Relaxed structures: AgCuAl2Se4

Films of AgCuAl2Se4 with (100) faces were cut to different thicknesses. Each has the bulk's composition, and bare surfaces. Indices refer to the conventional cell of the ordered crystal (I-42m). On the tetragonal axes of the simpler crystal in which Cu and Ag aren't told apart, (100) is of the type {110}. The in-plane lattice was held at the bulk's, and all atoms relaxed.

The (100) surface of AgCuAl2Se4 (I-42m), 5.6 Å film, relaxed in r2SCAN:
16
Lattice="11.7707 0 0 0 5.5956 0 0 0 18.4229" pbc="T T F"
Se 10.279 1.444 6.117
Se 1.491 4.151 6.117
Cu 0 2.798 7.351
Al 9.464 0.603 7.989
Al 2.306 4.992 7.989
Ag 5.885 2.798 8.625
Se 1.749 1.554 8.969
Se 10.021 4.042 8.969
Se 7.635 1.244 9.454
Se 4.136 4.352 9.454
Ag 0 0 9.798
Al 3.579 2.195 10.434
Al 8.192 3.401 10.434
Cu 5.885 0 11.072
Se 4.394 1.353 12.306
Se 7.377 4.242 12.306

The (100) surface of AgCuAl2Se4 (I-42m), 5.6 Å film, relaxed in PBEsol:
16
Lattice="11.5696 0 0 0 5.5913 0 0 0 18.4229" pbc="T T F"
Se 10.168 1.487 6.087
Se 1.401 4.104 6.087
Cu 0 2.796 7.475
Al 9.353 0.678 7.984
Al 2.216 4.914 7.984
Ag 5.785 2.796 8.822
Se 1.761 1.563 8.891
Se 9.809 4.028 8.891
Se 7.546 1.232 9.532
Se 4.024 4.359 9.532
Ag 0 0 9.601
Al 3.569 2.118 10.439
Al 8.001 3.473 10.439
Cu 5.785 0 10.948
Se 4.383 1.308 12.336
Se 7.186 4.283 12.336

The (100) surface of AgCuAl2Se4 (I-42m), 8.4 Å film, relaxed in r2SCAN:
24
Lattice="11.7707 0 0 0 5.5956 0 0 0 21.2187" pbc="T T F"
Se 10.25 1.398 6.208
Se 1.521 4.198 6.208
Cu 0 2.798 7.384
Al 9.502 0.379 8.019
Al 2.269 5.217 8.019
Ag 5.885 2.798 8.294
Se 1.487 1.595 9.089
Se 10.283 4.001 9.089
Se 7.547 1.235 9.266
Se 4.224 4.36 9.266
Ag 0 0 10.609
Cu 5.885 0 10.609
Al 2.932 2.798 10.609
Al 8.839 2.798 10.609
Se 4.224 1.235 11.953
Se 7.547 4.36 11.953
Se 10.283 1.595 12.13
Se 1.487 4.001 12.13
Ag 5.885 2.798 12.925
Al 2.269 0.379 13.2
Al 9.502 5.217 13.2
Cu 0 2.798 13.835
Se 1.521 1.398 15.01
Se 10.25 4.198 15.01

The (100) surface of AgCuAl2Se4 (I-42m), 8.4 Å film, relaxed in PBEsol:
24
Lattice="11.5696 0 0 0 5.5913 0 0 0 21.2187" pbc="T T F"
Se 10.117 1.409 6.187
Se 1.453 4.182 6.187
Cu 0 2.796 7.416
Al 9.438 0.424 8.054
Al 2.131 5.168 8.054
Ag 5.785 2.796 8.419
Se 1.412 1.608 9.083
Se 10.158 3.983 9.083
Se 7.424 1.206 9.272
Se 4.146 4.385 9.272
Ag 0 0 10.609
Cu 5.785 0 10.609
Al 2.883 2.796 10.609
Al 8.686 2.796 10.609
Se 4.146 1.206 11.946
Se 7.424 4.385 11.946
Se 10.158 1.608 12.136
Se 1.412 3.983 12.136
Ag 5.785 2.796 12.8
Al 2.131 0.424 13.165
Al 9.438 5.168 13.165
Cu 0 2.796 13.803
Se 1.453 1.409 15.032
Se 10.117 4.182 15.032

The (100) surface of AgCuAl2Se4 (I-42m), 8.4 Å film, relaxed in HSE06:
24
Lattice="11.9137 0 0 0 5.5912 0 0 0 21.2187" pbc="T T F"
Se 10.317 1.362 6.211
Se 1.597 4.23 6.211
Cu 0 2.796 7.253
Al 9.585 0.38 8.045
Al 2.329 5.211 8.045
Ag 5.957 2.796 8.177
Se 1.528 1.587 9.105
Se 10.386 4.004 9.105
Se 7.625 1.267 9.259
Se 4.288 4.325 9.259
Ag 0 0 10.609
Cu 5.957 0 10.609
Al 2.974 2.796 10.609
Al 8.94 2.796 10.609
Se 4.288 1.267 11.96
Se 7.625 4.325 11.96
Se 10.386 1.587 12.113
Se 1.528 4.004 12.113
Ag 5.957 2.796 13.041
Al 2.329 0.38 13.174
Al 9.585 5.211 13.174
Cu 0 2.796 13.966
Se 1.597 1.362 15.008
Se 10.317 4.23 15.008

The (100) surface of AgCuAl2Se4 (I-42m), 11.2 Å film, relaxed in r2SCAN:
32
Lattice="11.7707 0 0 0 5.5956 0 0 0 24.0144" pbc="T T F"
Se 10.246 1.371 6.184
Se 1.525 4.224 6.184
Cu 0 2.798 7.298
Al 9.502 0.415 8.032
Al 2.269 5.18 8.032
Ag 5.885 2.798 8.382
Se 1.534 1.622 9.031
Se 10.237 3.973 9.031
Se 7.582 1.255 9.321
Se 4.189 4.34 9.321
Ag 0 0 10.372
Cu 5.885 0 10.605
Al 2.938 2.716 10.652
Al 8.833 2.88 10.652
Se 4.384 1.322 11.977
Se 10.269 1.476 12.037
Se 1.501 4.12 12.037
Se 7.387 4.274 11.977
Al 8.823 0.082 13.362
Cu 0 2.798 13.409
Al 2.948 5.514 13.362
Ag 5.885 2.798 13.643
Se 1.696 1.542 14.693
Se 10.074 4.053 14.693
Se 7.419 1.175 14.984
Se 4.352 4.42 14.984
Ag 0 0 15.632
Al 3.617 2.382 15.983
Al 8.154 3.213 15.983
Cu 5.885 0 16.717
Se 4.36 1.427 17.831
Se 7.41 4.169 17.831

The (100) surface of AgCuAl2Se4 (I-42m), 11.2 Å film, relaxed in PBEsol:
32
Lattice="11.5696 0 0 0 5.5913 0 0 0 24.0144" pbc="T T F"
Se 10.114 1.365 6.18
Se 1.456 4.226 6.18
Cu 0 2.796 7.329
Al 9.46 0.464 8.101
Al 2.11 5.127 8.101
Ag 5.785 2.796 8.551
Se 1.498 1.673 9.01
Se 10.072 3.919 9.01
Se 7.456 1.208 9.352
Se 4.114 4.384 9.352
Ag 0 0 10.257
Cu 5.785 0 10.642
Al 2.901 2.733 10.675
Al 8.669 2.858 10.675
Se 4.366 1.358 12.013
Se 10.151 1.437 12.001
Se 1.419 4.154 12.001
Se 7.204 4.233 12.013
Al 8.686 0.062 13.34
Al 2.884 5.529 13.34
Cu 0 2.796 13.373
Ag 5.785 2.796 13.758
Se 1.671 1.588 14.663
Se 9.898 4.003 14.663
Se 7.283 1.123 15.005
Se 4.287 4.468 15.005
Ag 0 0 15.464
Al 3.675 2.332 15.913
Al 7.895 3.26 15.913
Cu 5.785 0 16.685
Se 4.329 1.43 17.834
Se 7.241 4.161 17.834

The (100) surface of AgCuAl2Se4 (I-42m), 11.2 Å film, relaxed in HSE06:
32
Lattice="11.9137 0 0 0 5.5912 0 0 0 24.0144" pbc="T T F"
Se 10.282 1.335 6.176
Se 1.632 4.256 6.176
Cu 0 2.796 7.065
Al 9.566 0.435 8.062
Al 2.348 5.156 8.062
Ag 5.957 2.796 8.227
Se 1.575 1.595 9.037
Se 10.339 3.996 9.037
Se 7.652 1.312 9.326
Se 4.262 4.28 9.326
Ag 0 0 10.39
Cu 5.957 0 10.624
Al 2.978 2.677 10.652
Al 8.935 2.915 10.652
Se 4.412 1.304 12.001
Se 10.368 1.492 12.014
Se 1.545 4.1 12.014
Se 7.502 4.287 12.001
Al 8.935 0.119 13.363
Cu 0 2.796 13.39
Al 2.979 5.472 13.363
Ag 5.957 2.796 13.625
Se 1.695 1.484 14.688
Se 10.219 4.107 14.688
Se 7.532 1.201 14.978
Se 4.382 4.391 14.978
Ag 0 0 15.787
Al 3.609 2.361 15.952
Al 8.305 3.23 15.952
Cu 5.957 0 16.95
Se 4.325 1.461 17.839
Se 7.589 4.13 17.839

The (100) surface of AgCuAl2Se4 (I-42m), 14.0 Å film, relaxed in r2SCAN:
40
Lattice="11.7707 0 0 0 5.5956 0 0 0 26.8102" pbc="T T F"
Se 10.253 1.364 6.188
Se 1.518 4.231 6.188
Cu 0 2.798 7.309
Al 9.513 0.399 8.032
Al 2.258 5.196 8.032
Ag 5.885 2.798 8.356
Se 1.51 1.627 9.046
Se 10.261 3.968 9.046
Se 7.584 1.262 9.3
Se 4.186 4.334 9.3
Ag 0 0 10.421
Cu 5.885 0 10.559
Al 2.918 2.742 10.653
Al 8.853 2.854 10.653
Se 4.345 1.291 11.934
Se 7.426 4.304 11.934
Se 10.249 1.463 12.076
Se 1.521 4.133 12.076
Al 2.916 0 13.405
Al 8.855 0 13.405
Cu 0 2.798 13.405
Ag 5.885 2.798 13.405
Se 1.521 1.463 14.734
Se 10.249 4.133 14.734
Se 7.426 1.291 14.876
Se 4.345 4.304 14.876
Al 8.853 2.742 16.157
Al 2.918 2.854 16.157
Cu 5.885 0 16.251
Ag 0 0 16.39
Se 4.186 1.262 17.51
Se 7.584 4.334 17.51
Se 10.261 1.627 17.764
Se 1.51 3.968 17.764
Ag 5.885 2.798 18.454
Al 2.258 0.399 18.778
Al 9.513 5.196 18.778
Cu 0 2.798 19.501
Se 1.518 1.364 20.622
Se 10.253 4.231 20.622

The (100) surface of AgCuAl2Se4 (I-42m), 14.0 Å film, relaxed in PBEsol:
40
Lattice="11.5696 0 0 0 5.5913 0 0 0 26.8102" pbc="T T F"
Se 10.116 1.363 6.18
Se 1.453 4.228 6.18
Cu 0 2.796 7.331
Al 9.468 0.453 8.099
Al 2.102 5.138 8.099
Ag 5.785 2.796 8.501
Se 1.461 1.666 9.026
Se 10.108 3.925 9.026
Se 7.464 1.233 9.329
Se 4.106 4.358 9.329
Ag 0 0 10.332
Cu 5.785 0 10.57
Al 2.866 2.748 10.677
Al 8.704 2.843 10.677
Se 4.295 1.29 11.951
Se 7.275 4.301 11.951
Se 10.135 1.44 12.059
Se 1.435 4.151 12.059
Al 2.844 0 13.405
Al 8.725 0 13.405
Cu 0 2.796 13.405
Ag 5.785 2.796 13.405
Se 1.435 1.44 14.751
Se 10.135 4.151 14.751
Se 7.275 1.29 14.859
Se 4.295 4.301 14.859
Al 8.704 2.748 16.133
Al 2.866 2.843 16.133
Cu 5.785 0 16.241
Ag 0 0 16.478
Se 4.106 1.233 17.481
Se 7.464 4.358 17.481
Se 10.108 1.666 17.784
Se 1.461 3.925 17.784
Ag 5.785 2.796 18.309
Al 2.102 0.453 18.711
Al 9.468 5.138 18.711
Cu 0 2.796 19.479
Se 1.453 1.363 20.631
Se 10.116 4.228 20.631

The (100) surface of AgCuAl2Se4 (I-42m), 14.0 Å film, relaxed in HSE06:
40
Lattice="11.9137 0 0 0 5.5912 0 0 0 26.8102" pbc="T T F"
Se 10.307 1.326 6.187
Se 1.607 4.265 6.187
Cu 0 2.796 7.128
Al 9.585 0.406 8.061
Al 2.328 5.185 8.061
Ag 5.957 2.796 8.22
Se 1.544 1.61 9.061
Se 10.37 3.981 9.061
Se 7.66 1.306 9.3
Se 4.254 4.285 9.3
Ag 0 0 10.44
Cu 5.957 0 10.572
Al 2.955 2.724 10.654
Al 8.959 2.868 10.654
Se 4.382 1.292 11.947
Se 7.532 4.299 11.947
Se 10.35 1.46 12.066
Se 1.564 4.132 12.066
Al 2.95 0 13.405
Al 8.963 0 13.405
Cu 0 2.796 13.405
Ag 5.957 2.796 13.405
Se 1.564 1.46 14.744
Se 10.35 4.132 14.744
Se 7.532 1.292 14.864
Se 4.382 4.299 14.864
Cu 5.957 0 16.238
Al 8.959 2.724 16.156
Al 2.955 2.868 16.156
Ag 0 0 16.37
Se 4.254 1.306 17.51
Se 7.66 4.285 17.51
Se 10.37 1.61 17.749
Se 1.544 3.981 17.749
Ag 5.957 2.796 18.59
Al 2.328 0.406 18.749
Al 9.585 5.185 18.749
Cu 0 2.796 19.682
Se 1.607 1.326 20.623
Se 10.307 4.265 20.623
